Relaxed structures: Hf4S3Se5

One point defect at a time was put into Hf4S3Se5: Se vacancy (site 2 of 5); Hf vacancy (site 1 of 4). The perfect cell has 24 atoms. Its lattice was held, and the atoms relaxed.

Hf4S3Se5 (Pm), relaxed in r2SCAN+D3(BJ) (VASP):
{"group": "Pm", "cell": {"a": 6.399, "b": 3.699, "c": 12.176, "beta": 90.05}, "sites": [["Hf", "1a", 0.5003, 0, 0.4931], ["Hf", "1a", 0.5022, 0, 0.9989], ["Hf", "1b", 0.0003, 0.5, 0.492], ["Hf", "1b", 0.9971, 0.5, 0.9979], ["S", "1a", 0.8329, 0, 0.3794], ["S", "1a", 0.8331, 0, 0.8848], ["S", "1b", 0.3342, 0.5, 0.38], ["Se", "1a", 0.1662, 0, 0.6232], ["Se", "1a", 0.1673, 0, 0.1279], ["Se", "1b", 0.3328, 0.5, 0.8699], ["Se", "1b", 0.6656, 0.5, 0.1291], ["Se", "1b", 0.6681, 0.5, 0.6239]]}

Hf4S3Se5 (Pm), relaxed in rev-vdW-DF2 (VASP):
{"group": "Pm", "cell": {"a": 6.383, "b": 3.692, "c": 12.11, "beta": 90.06}, "sites": [["Hf", "1a", 0.5002, 0, 0.4929], ["Hf", "1a", 0.5022, 0, 0.9989], ["Hf", "1b", 0.0003, 0.5, 0.4914], ["Hf", "1b", 0.9973, 0.5, 0.9977], ["S", "1a", 0.8327, 0, 0.3768], ["S", "1a", 0.8333, 0, 0.8825], ["S", "1b", 0.3342, 0.5, 0.3774], ["Se", "1a", 0.1658, 0, 0.6258], ["Se", "1a", 0.1674, 0, 0.1309], ["Se", "1b", 0.3328, 0.5, 0.867], ["Se", "1b", 0.6657, 0.5, 0.132], ["Se", "1b", 0.6682, 0.5, 0.6266]]}

A neutral Se vacancy (site 2 of 5) in Hf4S3Se5 (Pm), 24-atom cell, spin-polarized, relaxed in r2SCAN+D3(BJ) (VASP):
23
Lattice="-6.3991 3.6988 0.0027 6.3991 3.6988 -0.0027 0.0052 -3.6988 -12.1763" pbc="T T T"
Hf 0.07 1.849 -12.169
Hf 0.021 -1.849 -12.12
S -5.322 -0.017 -10.745
S 1.077 0.017 -10.748
Se -2.154 -1.849 -10.575
Se -1.06 0.012 -7.606
Se -4.252 1.849 -7.613
Se 2.133 1.849 -7.597
Se -1.06 3.687 -7.606
Hf 0.007 1.849 -5.992
Hf -3.193 3.7 -6.007
Hf 3.206 3.697 -6.01
Hf 0.006 5.548 -6.028
S 1.072 -0.009 -4.631
S -2.131 1.849 -4.624
S 4.279 1.849 -4.641
S 1.072 3.707 -4.631
Se 2.131 5.548 -1.609
Se 2.143 1.849 -1.549
Se -1.08 3.71 -1.517
Se 5.319 3.688 -1.52
Hf -3.247 3.663 -0.009
Hf 3.152 3.735 -0.011

A neutral Se vacancy (site 2 of 5) in Hf4S3Se5 (Pm), 24-atom cell, spin-polarized, relaxed in rev-vdW-DF2 (VASP):
23
Lattice="-6.3831 3.692 0.0033 6.3831 3.692 -0.0033 0.0062 -3.692 -12.1101" pbc="T T T"
Hf 0.02 -1.846 -12.061
Hf 0.066 1.846 -12.095
S -5.308 -0.017 -10.66
S 1.075 0.017 -10.663
Se -2.147 -1.846 -10.484
Se -1.057 0.015 -7.594
Se -4.239 1.846 -7.601
Se 2.127 1.846 -7.584
Se -1.057 3.677 -7.594
Hf -3.184 3.694 -5.966
Hf 3.199 3.69 -5.969
Hf 0.007 5.538 -5.995
Hf 0.008 1.846 -5.948
S 1.069 -0.011 -4.571
S -2.125 1.846 -4.56
S 4.27 1.846 -4.583
S 1.069 3.703 -4.571
Se 2.142 1.846 -1.576
Se 5.307 3.68 -1.55
Se 2.124 5.538 -1.631
Se -1.076 3.704 -1.547
Hf -3.239 3.654 -0.008
Hf 3.144 3.73 -0.011

A neutral Hf vacancy (site 1 of 4) in Hf4S3Se5 (Pm), 24-atom cell, relaxed in r2SCAN+D3(BJ) (VASP) (doubtful: the cell, or its vacuum, may be too small for this result):
23
Lattice="-6.3991 3.6988 0.0027 6.3991 3.6988 -0.0027 0.0052 -3.6988 -12.1763" pbc="T T T"
Hf -3.307 0.039 -12.034
Hf 3.092 -0.039 -12.037
Hf 0.129 1.849 -11.68
Se -1.577 -1.849 -11.65
S -5.228 0.024 -10.6
S 1.171 -0.024 -10.602
Se -2.185 1.849 -10.425
Se -1.104 -0.004 -7.609
Se -4.311 1.849 -7.609
Se 2.091 1.849 -7.612
Se -1.104 3.703 -7.609
Hf 3.154 -0.004 -6.024
Hf -0.039 1.849 -6.018
Hf 6.361 1.849 -6.021
Hf 3.154 3.702 -6.024
S 4.215 1.849 -4.678
S 1.026 -0.001 -4.64
S -2.171 1.849 -4.631
S 1.026 3.7 -4.64
Se 2.311 1.849 -1.55
Se 5.265 3.074 -1.594
Se -1.134 4.324 -1.592
Se 2.011 5.548 -1.448

A neutral Hf vacancy (site 1 of 4) in Hf4S3Se5 (Pm), 24-atom cell, relaxed in rev-vdW-DF2 (VASP) (doubtful: the cell, or its vacuum, may be too small for this result):
23
Lattice="-6.3831 3.692 0.0033 6.3831 3.692 -0.0033 0.0062 -3.692 -12.1101" pbc="T T T"
Hf -3.294 0.034 -11.981
Hf 3.089 -0.034 -11.984
Se -1.505 -1.846 -11.604
Hf 0.125 1.846 -11.623
S -5.212 0.026 -10.514
S 1.172 -0.026 -10.517
Se -2.181 1.846 -10.341
Se -1.101 -0.006 -7.599
Se -4.3 1.846 -7.598
Se 2.087 1.846 -7.603
Se -1.101 3.697 -7.599
Hf 3.146 -0.004 -5.981
Hf -0.038 1.846 -5.981
Hf 6.345 1.846 -5.98
Hf 3.146 3.696 -5.981
S 1.022 -0.001 -4.583
S -2.164 1.846 -4.572
S 4.204 1.846 -4.622
S 1.022 3.693 -4.583
Se 5.252 3.1 -1.601
Se -1.131 4.284 -1.597
Se 2.233 1.846 -1.542
Se 2.014 5.538 -1.479
